Relaxed structures: Ag8Ga

One point defect at a time was put into Ag8Ga: Ag vacancy (next to 10 Ag and 2 Ga); Ga-on-Ag antisite (next to 10 Ag and 2 Ga); H interstitial. The perfect cell has 27 atoms. Its lattice was held, and the atoms relaxed.

A neutral Ag vacancy (next to 10 Ag and 2 Ga) in Ag8Ga (I4/mmm), 27-atom cell, relaxed in r2SCAN:
{"group": "Fmm2", "cell": {"a": 12.216, "b": 12.384, "c": 12.216}, "sites": [["Ag", "4a", 0, 0, 0.6665], ["Ag", "8c", 0, 0.1647, 0.1656], ["Ag", "8c", 0, 0.1669, 0.8358], ["Ag", "8d", 0.1573, 0, 0.4958], ["Ag", "8d", 0.1656, 0, 0.1675], ["Ag", "8d", 0.1669, 0, 0.835], ["Ag", "16e", 0.1629, 0.1647, 0.3342], ["Ag", "16e", 0.1656, 0.1669, 0.6665], ["Ag", "16e", 0.1667, 0.1656, 0.0005], ["Ga", "4a", 0, 0, 0.0015], ["Ga", "8c", 0, 0.1649, 0.4965]]}

A neutral Ag vacancy (next to 10 Ag and 2 Ga) in Ag8Ga (I4/mmm), 27-atom cell, relaxed in PBEsol:
{"group": "Fmm2", "cell": {"a": 12.072, "b": 12.251, "c": 12.072}, "sites": [["Ag", "4a", 0, 0, 0.6665], ["Ag", "8c", 0, 0.1646, 0.1657], ["Ag", "8c", 0, 0.1668, 0.8357], ["Ag", "8d", 0.158, 0, 0.4962], ["Ag", "8d", 0.1655, 0, 0.1674], ["Ag", "8d", 0.1669, 0, 0.8349], ["Ag", "16e", 0.163, 0.1648, 0.3342], ["Ag", "16e", 0.1657, 0.1669, 0.6664], ["Ag", "16e", 0.1666, 0.1658, 0.0003], ["Ga", "4a", 0, 0, 0.0012], ["Ga", "8c", 0, 0.1649, 0.4969]]}

A neutral Ga-on-Ag antisite (next to 10 Ag and 2 Ga) in Ag8Ga (I4/mmm), 27-atom cell, relaxed in r2SCAN:
{"group": "Fmm2", "cell": {"a": 12.216, "b": 12.384, "c": 12.216}, "sites": [["Ag", "4a", 0, 0, 0.6666], ["Ag", "8c", 0, 0.1653, 0.1653], ["Ag", "8c", 0, 0.1668, 0.8352], ["Ag", "8d", 0.1615, 0, 0.4986], ["Ag", "8d", 0.1655, 0, 0.8343], ["Ag", "8d", 0.1662, 0, 0.1657], ["Ag", "16e", 0.1648, 0.166, 0.3343], ["Ag", "16e", 0.1657, 0.1661, 0.9998], ["Ag", "16e", 0.1662, 0.1666, 0.6663], ["Ga", "4a", 0, 0, 0.3312], ["Ga", "4a", 0, 0, 0.9965], ["Ga", "8c", 0, 0.1683, 0.503]]}

A neutral Ga-on-Ag antisite (next to 10 Ag and 2 Ga) in Ag8Ga (I4/mmm), 27-atom cell, relaxed in PBEsol:
{"group": "Fmm2", "cell": {"a": 12.072, "b": 12.251, "c": 12.072}, "sites": [["Ag", "4a", 0, 0, 0.6672], ["Ag", "8c", 0, 0.1651, 0.1652], ["Ag", "8c", 0, 0.1667, 0.8354], ["Ag", "8d", 0.1598, 0, 0.4981], ["Ag", "8d", 0.1661, 0, 0.8346], ["Ag", "8d", 0.1667, 0, 0.1652], ["Ag", "16e", 0.1642, 0.166, 0.3344], ["Ag", "16e", 0.1661, 0.1666, 0.6665], ["Ag", "16e", 0.1664, 0.1659, 0.9998], ["Ga", "4a", 0, 0, 0.3284], ["Ga", "4a", 0, 0, 0.9965], ["Ga", "8c", 0, 0.1698, 0.5041]]}

A neutral H interstitial in Ag8Ga (I4/mmm), 27-atom cell, relaxed in r2SCAN:
{"group": "Imm2", "cell": {"a": 8.638, "b": 12.384, "c": 8.638}, "sites": [["Ag", "2a", 0, 0, 0.3311], ["Ag", "2a", 0, 0, 0.668], ["Ag", "4c", 0.1647, 0.5, 0.8353], ["Ag", "4c", 0.1678, 0.5, 0.1617], ["Ag", "4c", 0.173, 0.5, 0.5041], ["Ag", "4d", 0, 0.3301, 0.332], ["Ag", "4d", 0, 0.3329, 0.6688], ["Ag", "8e", 0.1646, 0.1667, 0.835], ["Ag", "8e", 0.1652, 0.1672, 0.1653], ["Ag", "8e", 0.1686, 0.1667, 0.5004], ["Ga", "2a", 0, 0, 0.9979], ["Ga", "4d", 0, 0.3321, 0.9966], ["H", "2b", 0, 0.5, 0.3376]]}

A neutral H interstitial in Ag8Ga (I4/mmm), 27-atom cell, relaxed in PBEsol:
{"group": "Imm2", "cell": {"a": 8.537, "b": 12.251, "c": 8.537}, "sites": [["Ag", "2a", 0, 0, 0.3312], ["Ag", "2a", 0, 0, 0.6682], ["Ag", "4c", 0.1649, 0.5, 0.8353], ["Ag", "4c", 0.1677, 0.5, 0.1623], ["Ag", "4c", 0.1724, 0.5, 0.5038], ["Ag", "4d", 0, 0.3306, 0.3319], ["Ag", "4d", 0, 0.3329, 0.6689], ["Ag", "8e", 0.1647, 0.1667, 0.835], ["Ag", "8e", 0.1652, 0.1671, 0.1655], ["Ag", "8e", 0.1687, 0.1667, 0.5004], ["Ga", "2a", 0, 0, 0.9988], ["Ga", "4d", 0, 0.3321, 0.9968], ["H", "2b", 0, 0.5, 0.3346]]}

A neutral H interstitial in Ag8Ga (I4/mmm), 27-atom cell, relaxed in r2SCAN+rVV10:
{"group": "Imm2", "cell": {"a": 8.583, "b": 12.297, "c": 8.583}, "sites": [["Ag", "2a", 0, 0, 0.3312], ["Ag", "2a", 0, 0, 0.6679], ["Ag", "4c", 0.1647, 0.5, 0.8353], ["Ag", "4c", 0.1679, 0.5, 0.1617], ["Ag", "4c", 0.1729, 0.5, 0.5041], ["Ag", "4d", 0, 0.3302, 0.332], ["Ag", "4d", 0, 0.3329, 0.6688], ["Ag", "8e", 0.1646, 0.1667, 0.8349], ["Ag", "8e", 0.1652, 0.1672, 0.1653], ["Ag", "8e", 0.1686, 0.1667, 0.5003], ["Ga", "2a", 0, 0, 0.9981], ["Ga", "4d", 0, 0.3321, 0.9968], ["H", "2b", 0, 0.5, 0.3375]]}
